Relaxed structures: La8As4PSe3

One point defect at a time was put into La8As4PSe3: As vacancy (site 1 of 2); As vacancy (site 2 of 2). The perfect cell has 32 atoms. Its lattice was held, and the atoms relaxed.

La8As4PSe3 (R-3m), relaxed in r2SCAN:
{"group": "R-3m", "cell": {"a": 8.697, "c": 21.278}, "sites": [["As", "3a", 0, 0, 0], ["As", "9e", 0, 0.5, 0], ["La", "6c", 0, 0, 0.2531], ["La", "18h", 0.0065, 0.5032, 0.2511], ["P", "3b", 0, 0, 0.5], ["Se", "9d", 0, 0.5, 0.5]]}

La8As4PSe3 (R-3m), relaxed in PBEsol:
{"group": "R-3m", "cell": {"a": 8.578, "c": 20.961}, "sites": [["As", "3a", 0, 0, 0], ["As", "9e", 0, 0.5, 0], ["La", "6c", 0, 0, 0.2524], ["La", "18h", 0.006, 0.503, 0.2506], ["P", "3b", 0, 0, 0.5], ["Se", "9d", 0, 0.5, 0.5]]}

A neutral As vacancy (site 1 of 2) in La8As4PSe3 (R-3m), 32-atom cell, relaxed in r2SCAN:
{"group": "R-3m", "cell": {"a": 8.697, "c": 42.555}, "sites": [["As", "3b", 0, 0, 0.5], ["As", "9d", 0, 0.5, 0.5], ["As", "9e", 0, 0.5, 0], ["La", "6c", 0, 0, 0.1264], ["La", "6c", 0, 0, 0.3731], ["La", "18h", 0.0054, 0.5027, 0.8744], ["La", "18h", 0.0138, 0.5069, 0.3753], ["P", "6c", 0, 0, 0.2508], ["Se", "18h", 0.0015, 0.5007, 0.7497]]}

A neutral As vacancy (site 1 of 2) in La8As4PSe3 (R-3m), 32-atom cell, relaxed in PBEsol:
{"group": "R-3m", "cell": {"a": 8.578, "c": 41.922}, "sites": [["As", "3b", 0, 0, 0.5], ["As", "9d", 0, 0.5, 0.5], ["As", "9e", 0, 0.5, 0], ["La", "6c", 0, 0, 0.1261], ["La", "6c", 0, 0, 0.3735], ["La", "18h", 0.0049, 0.5024, 0.8746], ["La", "18h", 0.0132, 0.5066, 0.3754], ["P", "6c", 0, 0, 0.2509], ["Se", "18h", 0.0015, 0.5008, 0.7497]]}

A neutral As vacancy (site 2 of 2) in La8As4PSe3 (R-3m), 32-atom cell, relaxed in r2SCAN:
{"group": "C2/m", "cell": {"a": 15.063, "b": 8.697, "c": 15.048, "beta": 109.49}, "sites": [["As", "2a", 0, 0, 0], ["As", "2b", 0, 0.5, 0], ["As", "2d", 0, 0.5, 0.5], ["As", "4e", 0.25, 0.25, 0], ["As", "4f", 0.25, 0.25, 0.5], ["La", "4i", 0.1261, 0.5, 0.8789], ["La", "4i", 0.1285, 0, 0.876], ["La", "4i", 0.1293, 0, 0.3783], ["La", "4i", 0.1293, 0.5, 0.3772], ["La", "8j", 0.1263, 0.2549, 0.124], ["La", "8j", 0.127, 0.2465, 0.6238], ["P", "4i", 0.2484, 0, 0.7487], ["Se", "4i", 0.2485, 0.5, 0.7474], ["Se", "8j", 0.0002, 0.2492, 0.251]]}

A neutral As vacancy (site 2 of 2) in La8As4PSe3 (R-3m), 32-atom cell, relaxed in PBEsol:
{"group": "C2/m", "cell": {"a": 14.857, "b": 8.578, "c": 14.826, "beta": 109.51}, "sites": [["As", "2a", 0, 0, 0], ["As", "2b", 0, 0.5, 0], ["As", "2d", 0, 0.5, 0.5], ["As", "4e", 0.25, 0.25, 0], ["As", "4f", 0.25, 0.25, 0.5], ["La", "4i", 0.1258, 0.5, 0.8779], ["La", "4i", 0.128, 0, 0.8754], ["La", "4i", 0.1285, 0, 0.3776], ["La", "4i", 0.1286, 0.5, 0.3764], ["La", "8j", 0.1264, 0.2544, 0.1246], ["La", "8j", 0.1268, 0.2464, 0.6242], ["P", "4i", 0.2485, 0, 0.7487], ["Se", "4i", 0.2483, 0.5, 0.7467], ["Se", "8j", 0.0002, 0.2493, 0.251]]}
